Relaxed structures: TiV8Mo3

In TiV8Mo3, one V atom in 24 (site 1 of 4) was replaced by Mn, Nb or Ta. All runs used one cell of 36 atoms, in which the atoms and the lattice relaxed.

TiV8Mo3 (P3m1), relaxed in HISS:
{"group": "P3m1", "cell": {"a": 4.899, "c": 8.01}, "sites": [["Mo", "1a", 0, 0, 0.376], ["Mo", "1c", "2/3", "1/3", 0.4975], ["Mo", "1c", "2/3", "1/3", 0.8763], ["Ti", "1a", 0, 0, 0.9996], ["V", "1b", "1/3", "2/3", 0.4372], ["V", "1b", "1/3", "2/3", 0.9382], ["V", "3d", 0.1649, 0.3297, 0.6847], ["V", "3d", 0.5013, 0.0027, 0.1888]]}

Mn substituting for V (site 1 of 4) in TiV8Mo3 (P3m1), 1 in 24, relaxed in r2SCAN:
{"group": "P31m", "cell": {"a": 8.623, "c": 7.918}, "sites": [["Mn", "1a", 0, 0, 0.9371], ["Mo", "3c", 0, 0.3321, 0.4967], ["Mo", "3c", 0, 0.3353, 0.8781], ["Mo", "3c", 0, 0.6683, 0.3767], ["Ti", "3c", 0, 0.6656, 0.9997], ["V", "1a", 0, 0, 0.4364], ["V", "2b", "1/3", "2/3", 0.4365], ["V", "2b", "1/3", "2/3", 0.9367], ["V", "3c", 0, 0.1672, 0.1805], ["V", "3c", 0, 0.8325, 0.6931], ["V", "6d", 0.163, 0.6664, 0.6845], ["V", "6d", 0.1633, 0.4964, 0.189]]}

Mn substituting for V (site 1 of 4) in TiV8Mo3 (P3m1), 1 in 24, relaxed in PBEsol:
{"group": "P31m", "cell": {"a": 8.566, "c": 7.854}, "sites": [["Mn", "1a", 0, 0, 0.0632], ["Mo", "3c", 0, 0.3318, 0.6229], ["Mo", "3c", 0, 0.6654, 0.1221], ["Mo", "3c", 0, 0.6678, 0.5031], ["Ti", "3c", 0, 0.3337, 0.0004], ["V", "1a", 0, 0, 0.5636], ["V", "2b", "1/3", "2/3", 0.0636], ["V", "2b", "1/3", "2/3", 0.5637], ["V", "3c", 0, 0.1677, 0.3076], ["V", "3c", 0, 0.8325, 0.8186], ["V", "6d", 0.1628, 0.4965, 0.3153], ["V", "6d", 0.1629, 0.6668, 0.8113]]}

Mn substituting for V (site 1 of 4) in TiV8Mo3 (P3m1), 1 in 24, relaxed in HSE06:
{"group": "P31m", "cell": {"a": 8.583, "c": 7.863}, "sites": [["Mn", "1a", 0, 0, 0.9377], ["Mo", "3c", 0, 0.3321, 0.4963], ["Mo", "3c", 0, 0.3372, 0.8783], ["Mo", "3c", 0, 0.6685, 0.3764], ["Ti", "3c", 0, 0.6638, 0.9998], ["V", "1a", 0, 0, 0.4361], ["V", "2b", "1/3", "2/3", 0.4369], ["V", "2b", "1/3", "2/3", 0.9375], ["V", "3c", 0, 0.1668, 0.178], ["V", "3c", 0, 0.8331, 0.6948], ["V", "6d", 0.1635, 0.6668, 0.6842], ["V", "6d", 0.164, 0.4968, 0.1895]]}

Nb substituting for V (site 1 of 4) in TiV8Mo3 (P3m1), 1 in 24, relaxed in r2SCAN:
{"group": "P31m", "cell": {"a": 8.643, "c": 8.012}, "sites": [["Mo", "3c", 0, 0.3354, 0.6227], ["Mo", "3c", 0, 0.6624, 0.1235], ["Mo", "3c", 0, 0.664, 0.503], ["Nb", "1a", 0, 0, 0.0639], ["Ti", "3c", 0, 0.3371, 0.9991], ["V", "1a", 0, 0, 0.5639], ["V", "2b", "1/3", "2/3", 0.063], ["V", "2b", "1/3", "2/3", 0.5631], ["V", "3c", 0, 0.1723, 0.3219], ["V", "3c", 0, 0.8276, 0.8051], ["V", "6d", 0.1648, 0.6672, 0.8113], ["V", "6d", 0.1651, 0.4971, 0.3152]]}

Nb substituting for V (site 1 of 4) in TiV8Mo3 (P3m1), 1 in 24, relaxed in PBEsol:
{"group": "P31m", "cell": {"a": 8.593, "c": 7.928}, "sites": [["Mo", "3c", 0, 0.3358, 0.4971], ["Mo", "3c", 0, 0.3375, 0.8763], ["Mo", "3c", 0, 0.6648, 0.3775], ["Nb", "1a", 0, 0, 0.9359], ["Ti", "3c", 0, 0.6631, 0.0009], ["V", "1a", 0, 0, 0.436], ["V", "2b", "1/3", "2/3", 0.4367], ["V", "2b", "1/3", "2/3", 0.9368], ["V", "3c", 0, 0.1728, 0.1948], ["V", "3c", 0, 0.8274, 0.6782], ["V", "6d", 0.1644, 0.4972, 0.1885], ["V", "6d", 0.1648, 0.6678, 0.6851]]}

Nb substituting for V (site 1 of 4) in TiV8Mo3 (P3m1), 1 in 24, relaxed in HSE06:
{"group": "P31m", "cell": {"a": 8.574, "c": 8.011}, "sites": [["Mo", "3c", 0, 0.3365, 0.4969], ["Mo", "3c", 0, 0.3379, 0.8763], ["Mo", "3c", 0, 0.6642, 0.3773], ["Nb", "1a", 0, 0, 0.9364], ["Ti", "3c", 0, 0.6626, 0.0009], ["V", "1a", 0, 0, 0.4362], ["V", "2b", "1/3", "2/3", 0.4372], ["V", "2b", "1/3", "2/3", 0.9375], ["V", "3c", 0, 0.172, 0.1951], ["V", "3c", 0, 0.8282, 0.6776], ["V", "6d", 0.1658, 0.4984, 0.1889], ["V", "6d", 0.1658, 0.6684, 0.6845]]}

Ta substituting for V (site 1 of 4) in TiV8Mo3 (P3m1), 1 in 24, relaxed in r2SCAN:
{"group": "P31m", "cell": {"a": 8.63, "c": 8.039}, "sites": [["Mo", "3c", 0, 0.3356, 0.6227], ["Mo", "3c", 0, 0.6641, 0.5031], ["Mo", "3c", 0, 0.6641, 0.1234], ["Ta", "1a", 0, 0, 0.0639], ["Ti", "3c", 0, 0.336, 0.9993], ["V", "1a", 0, 0, 0.5636], ["V", "2b", "1/3", "2/3", 0.063], ["V", "2b", "1/3", "2/3", 0.5631], ["V", "3c", 0, 0.1728, 0.3236], ["V", "3c", 0, 0.8273, 0.8033], ["V", "6d", 0.1649, 0.667, 0.8114], ["V", "6d", 0.1651, 0.4975, 0.3151]]}

Ta substituting for V (site 1 of 4) in TiV8Mo3 (P3m1), 1 in 24, relaxed in PBEsol:
{"group": "P31m", "cell": {"a": 8.583, "c": 7.954}, "sites": [["Mo", "3c", 0, 0.3354, 0.6225], ["Mo", "3c", 0, 0.664, 0.1235], ["Mo", "3c", 0, 0.6642, 0.503], ["Ta", "1a", 0, 0, 0.0641], ["Ti", "3c", 0, 0.336, 0.9992], ["V", "1a", 0, 0, 0.5638], ["V", "2b", "1/3", "2/3", 0.0632], ["V", "2b", "1/3", "2/3", 0.5633], ["V", "3c", 0, 0.1731, 0.3235], ["V", "3c", 0, 0.8268, 0.8035], ["V", "6d", 0.1645, 0.667, 0.8116], ["V", "6d", 0.1649, 0.4973, 0.3148]]}

Ta substituting for V (site 1 of 4) in TiV8Mo3 (P3m1), 1 in 24, relaxed in HSE06:
{"group": "P31m", "cell": {"a": 8.565, "c": 8.036}, "sites": [["Mo", "3c", 0, 0.3361, 0.3772], ["Mo", "3c", 0, 0.6635, 0.4969], ["Mo", "3c", 0, 0.6638, 0.8762], ["Ta", "1a", 0, 0, 0.9363], ["Ti", "3c", 0, 0.3364, 0.0008], ["V", "1a", 0, 0, 0.4364], ["V", "2b", "1/3", "2/3", 0.4372], ["V", "2b", "1/3", "2/3", 0.9376], ["V", "3c", 0, 0.1725, 0.6755], ["V", "3c", 0, 0.8276, 0.1972], ["V", "6d", 0.1659, 0.4978, 0.6846], ["V", "6d", 0.1659, 0.6673, 0.1889]]}

Ta substituting for V (site 1 of 4) in TiV8Mo3 (P3m1), 1 in 24, relaxed in HISS:
{"group": "P31m", "cell": {"a": 8.528, "c": 8.018}, "sites": [["Mo", "3c", 0, 0.3358, 0.8756], ["Mo", "3c", 0, 0.3372, 0.4969], ["Mo", "3c", 0, 0.6632, 0.3773], ["Ta", "1a", 0, 0, 0.9364], ["Ti", "3c", 0, 0.6638, 0.0009], ["V", "1a", 0, 0, 0.4368], ["V", "2b", "1/3", "2/3", 0.4372], ["V", "2b", "1/3", "2/3", 0.9382], ["V", "3c", 0, 0.1722, 0.1985], ["V", "3c", 0, 0.8272, 0.6741], ["V", "6d", 0.1664, 0.4989, 0.1888], ["V", "6d", 0.1664, 0.6683, 0.6847]]}
